Relaxed structures: Sc2RhZn

Films of Sc2RhZn with (110) faces were cut to different thicknesses. Each has the bulk's composition, and bare surfaces. The in-plane lattice was held at the bulk's, and all atoms relaxed.

Sc2RhZn (Fm-3m), relaxed in PBEsol:
{"group": "Fm-3m", "cell": {"a": 6.482}, "sites": [["Rh", "4a", 0, 0, 0], ["Sc", "8c", 0.25, 0.25, 0.25], ["Zn", "4b", 0, 0, 0.5]]}

Sc2RhZn (Fm-3m), relaxed in r2SCAN+rVV10:
{"group": "Fm-3m", "cell": {"a": 6.513}, "sites": [["Rh", "4a", 0, 0, 0], ["Sc", "8c", 0.25, 0.25, 0.25], ["Zn", "4b", 0, 0, 0.5]]}

The (110) surface of Sc2RhZn (Fm-3m), 4.6 Å film, relaxed in r2SCAN:
8
Lattice="4.6217 0 0 0 6.5361 0 0 0 15.2932" pbc="T T F"
Sc 0 1.689 6.418
Sc 0 4.847 6.418
Zn 2.311 0 6.605
Rh 2.311 3.268 6.99
Rh 0 0 8.303
Zn 0 3.268 8.688
Sc 2.311 1.579 8.875
Sc 2.311 4.957 8.875

The (110) surface of Sc2RhZn (Fm-3m), 4.6 Å film, relaxed in PBEsol:
8
Lattice="4.5837 0 0 0 6.4824 0 0 0 15.2932" pbc="T T F"
Sc 0 1.678 6.419
Sc 0 4.805 6.419
Zn 2.292 0 6.622
Rh 2.292 3.241 6.986
Rh 0 0 8.307
Zn 0 3.241 8.671
Sc 2.292 1.564 8.874
Sc 2.292 4.919 8.874

The (110) surface of Sc2RhZn (Fm-3m), 4.6 Å film, relaxed in r2SCAN+rVV10:
8
Lattice="4.6054 0 0 0 6.513 0 0 0 15.2932" pbc="T T F"
Sc 0 1.683 6.41
Sc 0 4.83 6.41
Zn 2.303 0 6.617
Rh 2.303 3.257 6.989
Rh 0 0 8.304
Zn 0 3.257 8.677
Sc 2.303 1.573 8.883
Sc 2.303 4.94 8.883

The (110) surface of Sc2RhZn (Fm-3m), 6.9 Å film, relaxed in r2SCAN:
12
Lattice="4.6217 0 0 0 6.5361 0 0 0 17.5863" pbc="T T F"
Zn 2.311 0 6.503
Sc 0 1.682 6.455
Sc 0 4.854 6.455
Rh 2.311 3.268 6.778
Rh 0 0 8.793
Sc 2.311 1.632 8.793
Zn 0 3.268 8.793
Sc 2.311 4.904 8.793
Rh 2.311 3.268 10.808
Zn 2.311 0 11.083
Sc 0 1.682 11.131
Sc 0 4.854 11.131

The (110) surface of Sc2RhZn (Fm-3m), 6.9 Å film, relaxed in PBEsol:
12
Lattice="4.5837 0 0 0 6.4824 0 0 0 17.5863" pbc="T T F"
Zn 2.292 0 6.52
Sc 0 1.668 6.477
Sc 0 4.815 6.477
Rh 2.292 3.241 6.796
Rh 0 0 8.793
Sc 2.292 1.61 8.793
Zn 0 3.241 8.793
Sc 2.292 4.872 8.793
Rh 2.292 3.241 10.79
Zn 2.292 0 11.066
Sc 0 1.668 11.109
Sc 0 4.815 11.109

The (110) surface of Sc2RhZn (Fm-3m), 6.9 Å film, relaxed in r2SCAN+rVV10:
12
Lattice="4.6054 0 0 0 6.513 0 0 0 17.5863" pbc="T T F"
Zn 2.303 0 6.516
Sc 0 1.677 6.451
Sc 0 4.836 6.451
Rh 2.303 3.257 6.779
Rh 0 0 8.793
Sc 2.303 1.625 8.793
Zn 0 3.257 8.793
Sc 2.303 4.888 8.793
Rh 2.303 3.257 10.807
Zn 2.303 0 11.071
Sc 0 1.677 11.136
Sc 0 4.836 11.136

The (110) surface of Sc2RhZn (Fm-3m), 9.2 Å film, relaxed in r2SCAN:
16
Lattice="4.6217 0 0 0 6.5361 0 0 0 19.8795" pbc="T T F"
Sc 0 1.664 6.422
Sc 0 4.872 6.422
Zn 2.311 0 6.545
Rh 2.311 3.268 6.825
Rh 0 0 8.632
Zn 0 3.268 8.664
Sc 2.311 1.632 8.828
Sc 2.311 4.904 8.828
Sc 0 1.636 11.052
Sc 0 4.9 11.052
Zn 2.311 0 11.215
Rh 2.311 3.268 11.248
Rh 0 0 13.054
Zn 0 3.268 13.335
Sc 2.311 1.604 13.457
Sc 2.311 4.933 13.457

The (110) surface of Sc2RhZn (Fm-3m), 9.2 Å film, relaxed in PBEsol:
16
Lattice="4.5837 0 0 0 6.4824 0 0 0 19.8795" pbc="T T F"
Sc 0 1.653 6.439
Sc 0 4.83 6.439
Zn 2.292 0 6.594
Rh 2.292 3.241 6.852
Rh 0 0 8.608
Zn 0 3.241 8.656
Sc 2.292 1.617 8.847
Sc 2.292 4.866 8.847
Sc 0 1.624 11.032
Sc 0 4.858 11.032
Zn 2.292 0 11.223
Rh 2.292 3.241 11.271
Rh 0 0 13.028
Zn 0 3.241 13.285
Sc 2.292 1.589 13.441
Sc 2.292 4.894 13.441

The (110) surface of Sc2RhZn (Fm-3m), 9.2 Å film, relaxed in r2SCAN+rVV10:
16
Lattice="4.6054 0 0 0 6.513 0 0 0 19.8795" pbc="T T F"
Sc 0 1.66 6.42
Sc 0 4.853 6.42
Zn 2.303 0 6.563
Rh 2.303 3.257 6.83
Rh 0 0 8.639
Zn 0 3.257 8.662
Sc 2.303 1.626 8.835
Sc 2.303 4.887 8.835
Sc 0 1.631 11.044
Sc 0 4.882 11.044
Zn 2.303 0 11.217
Rh 2.303 3.257 11.241
Rh 0 0 13.049
Zn 0 3.257 13.317
Sc 2.303 1.597 13.46
Sc 2.303 4.916 13.46

The (110) surface of Sc2RhZn (Fm-3m), 11.5 Å film, relaxed in r2SCAN:
20
Lattice="4.6217 0 0 0 6.5361 0 0 0 22.1727" pbc="T T F"
Sc 0 1.675 6.42
Sc 0 4.861 6.42
Zn 2.311 0 6.528
Rh 2.311 3.268 6.801
Rh 0 0 8.644
Zn 0 3.268 8.708
Sc 2.311 1.63 8.803
Sc 2.311 4.907 8.803
Zn 2.311 0 11.086
Sc 0 1.626 11.086
Rh 2.311 3.268 11.086
Sc 0 4.91 11.086
Sc 2.311 1.63 13.369
Sc 2.311 4.907 13.369
Rh 0 0 13.529
Zn 0 3.268 13.465
Rh 2.311 3.268 15.372
Zn 2.311 0 15.645
Sc 0 1.675 15.753
Sc 0 4.861 15.753

The (110) surface of Sc2RhZn (Fm-3m), 11.5 Å film, relaxed in PBEsol:
20
Lattice="4.5837 0 0 0 6.4824 0 0 0 22.1727" pbc="T T F"
Sc 0 1.663 6.455
Sc 0 4.819 6.455
Zn 2.292 0 6.577
Rh 2.292 3.241 6.834
Rh 0 0 8.648
Zn 0 3.241 8.727
Sc 2.292 1.615 8.825
Sc 2.292 4.867 8.825
Zn 2.292 0 11.086
Sc 0 1.614 11.086
Rh 2.292 3.241 11.086
Sc 0 4.869 11.086
Sc 2.292 1.615 13.347
Sc 2.292 4.867 13.347
Zn 0 3.241 13.446
Rh 0 0 13.524
Rh 2.292 3.241 15.339
Zn 2.292 0 15.595
Sc 0 1.663 15.718
Sc 0 4.819 15.718

The (110) surface of Sc2RhZn (Fm-3m), 11.5 Å film, relaxed in r2SCAN+rVV10:
20
Lattice="4.6054 0 0 0 6.513 0 0 0 22.1727" pbc="T T F"
Sc 0 1.67 6.422
Sc 0 4.844 6.422
Zn 2.303 0 6.546
Rh 2.303 3.257 6.81
Rh 0 0 8.657
Zn 0 3.257 8.711
Sc 2.303 1.623 8.812
Sc 2.303 4.89 8.812
Zn 2.303 0 11.086
Sc 0 1.621 11.086
Rh 2.303 3.257 11.086
Sc 0 4.892 11.086
Sc 2.303 1.623 13.361
Sc 2.303 4.89 13.361
Rh 0 0 13.515
Zn 0 3.257 13.462
Rh 2.303 3.257 15.363
Zn 2.303 0 15.626
Sc 0 1.67 15.751
Sc 0 4.844 15.751
